Monoclinic PtFe3 from first principles

PtFe3 was derived from PtCu3 (P2/m; itself made from Cu by substitution) by replacing Cu by Fe.

How was it computed?
Structure relaxed by PBE in the program VASP.

Computing times, on virtual CPUs of a shared server
Method | k-points | One run
PBE (VASP) | 14×9×8 | 3.8 min on 2 CPUs
One run is the wall time to compute the 4-atom cell from scratch, at fixed geometry with those k-points, plus any analysis of its bands, orbitals and charges, which differs between methods.

The density of states is a broadened average over interpolated bands, and can be 20% or more from the value at the Fermi level itself. The Fermi velocity is from interpolated bands, which at times puts it 10 to 20% too low. Bulk PtFe3 was computed with parallel spins. At its relaxed geometry under PBE, the lower of two antiparallel starts ends about 45 meV per magnetic atom higher, and no other order was tried.

What does the calculation predict?
Property | PBE
Formation energy (eV/atom) | −0.062
Spin moment per atom (μB) | 2.15
Volume per atom (Å³) | 13.07
Density of states at E_F (states/eV per atom) | 0.74
Mean Fermi velocity (10⁵ m/s) | 3.6

It has no band gap in PBE, and the states at the Fermi level are mainly Fe d. The machine-learned potential SevenNet-l3i5 has no result, as it relaxes the parent to another structure. The force field EAM has no result, as it relaxes the parent to another structure.

What has been measured?
A sample of this composition has been made, with a cell that fits Fm-3m (quoted by Okafor et al., 2024).

Where are the atoms?
The crystal is monoclinic (P2/m). Its primitive cell in extended XYZ format, in Å:
4
Lattice="2.6143 0 -0.1037 0 4.0936 0 -0.8359 0 4.9189" pbc="T T T"
Fe 1.422 0 3.536
Fe 0.356 0 1.279
Fe -0.418 2.047 2.459
Pt 1.307 2.047 -0.052